Relaxed structures: Pd2NiSn4

In Pd2NiSn4, every Sn atom was replaced by Si, Ge, In or Sb. Each began in the structure of Pd2NiSn4, and the atoms and the lattice relaxed within its symmetry.

Pd2NiSn4 (R-3m), relaxed in PBEsol:
{"group": "R-3m", "cell": {"a": 4.191, "c": 27.457}, "sites": [["Ni", "3a", 0, 0, 0], ["Pd", "6c", 0, 0, 0.0938], ["Sn", "6c", 0, 0, 0.2001], ["Sn", "6c", 0, 0, 0.3744]]}

Pd2NiSn4 (R-3m), relaxed in r2SCAN+rVV10:
{"group": "R-3m", "cell": {"a": 4.191, "c": 27.547}, "sites": [["Ni", "3a", 0, 0, 0], ["Pd", "6c", 0, 0, 0.0939], ["Sn", "6c", 0, 0, 0.1998], ["Sn", "6c", 0, 0, 0.3741]]}

Pd2NiSi4 (R-3m), relaxed in PBEsol:
{"group": "R-3m", "cell": {"a": 3.705, "c": 25.804}, "sites": [["Ni", "3a", 0, 0, 0], ["Pd", "6c", 0, 0, 0.0966], ["Si", "6c", 0, 0, 0.193], ["Si", "6c", 0, 0, 0.3698]]}

Pd2NiSi4 (R-3m), relaxed in r2SCAN+rVV10:
{"group": "R-3m", "cell": {"a": 3.703, "c": 25.961}, "sites": [["Ni", "3a", 0, 0, 0], ["Pd", "6c", 0, 0, 0.0964], ["Si", "6c", 0, 0, 0.1919], ["Si", "6c", 0, 0, 0.3686]]}

Pd2NiGe4 (R-3m), relaxed in PBEsol:
{"group": "R-3m", "cell": {"a": 3.851, "c": 26.469}, "sites": [["Ge", "6c", 0, 0, 0.1961], ["Ge", "6c", 0, 0, 0.3722], ["Ni", "3a", 0, 0, 0], ["Pd", "6c", 0, 0, 0.0953]]}

Pd2NiGe4 (R-3m), relaxed in r2SCAN+rVV10:
{"group": "R-3m", "cell": {"a": 3.842, "c": 26.631}, "sites": [["Ge", "6c", 0, 0, 0.195], ["Ge", "6c", 0, 0, 0.3716], ["Ni", "3a", 0, 0, 0], ["Pd", "6c", 0, 0, 0.0951]]}

Pd2NiIn4 (R-3m), relaxed in PBEsol:
{"group": "R-3m", "cell": {"a": 4.136, "c": 28.123}, "sites": [["In", "6c", 0, 0, 0.1984], ["In", "6c", 0, 0, 0.3754], ["Ni", "3a", 0, 0, 0], ["Pd", "6c", 0, 0, 0.0922]]}

Pd2NiIn4 (R-3m), relaxed in r2SCAN+rVV10:
{"group": "R-3m", "cell": {"a": 4.116, "c": 28.47}, "sites": [["In", "6c", 0, 0, 0.1982], ["In", "6c", 0, 0, 0.3751], ["Ni", "3a", 0, 0, 0], ["Pd", "6c", 0, 0, 0.092]]}

Pd2NiSb4 (R-3m), relaxed in PBEsol:
{"group": "R-3m", "cell": {"a": 4.259, "c": 27.549}, "sites": [["Ni", "3a", 0, 0, 0], ["Pd", "6c", 0, 0, 0.0945], ["Sb", "6c", 0, 0, 0.2017], ["Sb", "6c", 0, 0, 0.3741]]}

Pd2NiSb4 (R-3m), relaxed in r2SCAN+rVV10:
{"group": "R-3m", "cell": {"a": 4.251, "c": 27.911}, "sites": [["Ni", "3a", 0, 0, 0], ["Pd", "6c", 0, 0, 0.0942], ["Sb", "6c", 0, 0, 0.2009], ["Sb", "6c", 0, 0, 0.3737]]}

Pd2NiGe4 (R-3m), held on the lattice of Pd2NiSn4, relaxed in r2SCAN:
{"group": "R-3m", "cell": {"a": 4.21, "c": 27.667}, "sites": [["Ge", "6c", 0, 0, 0.1971], ["Ge", "6c", 0, 0, 0.3663], ["Ni", "3a", 0, 0, 0], ["Pd", "6c", 0, 0, 0.0991]]}

Pd2NiGe4 (R-3m), held on the lattice of Pd2NiSn4, relaxed in PBEsol:
{"group": "R-3m", "cell": {"a": 4.191, "c": 27.457}, "sites": [["Ge", "6c", 0, 0, 0.1981], ["Ge", "6c", 0, 0, 0.3709], ["Ni", "3a", 0, 0, 0], ["Pd", "6c", 0, 0, 0.0975]]}

Pd2NiGe4 (R-3m), held on the lattice of Pd2NiSn4, relaxed in r2SCAN+rVV10:
{"group": "R-3m", "cell": {"a": 4.192, "c": 27.543}, "sites": [["Ge", "6c", 0, 0, 0.1972], ["Ge", "6c", 0, 0, 0.3678], ["Ni", "3a", 0, 0, 0], ["Pd", "6c", 0, 0, 0.0983]]}
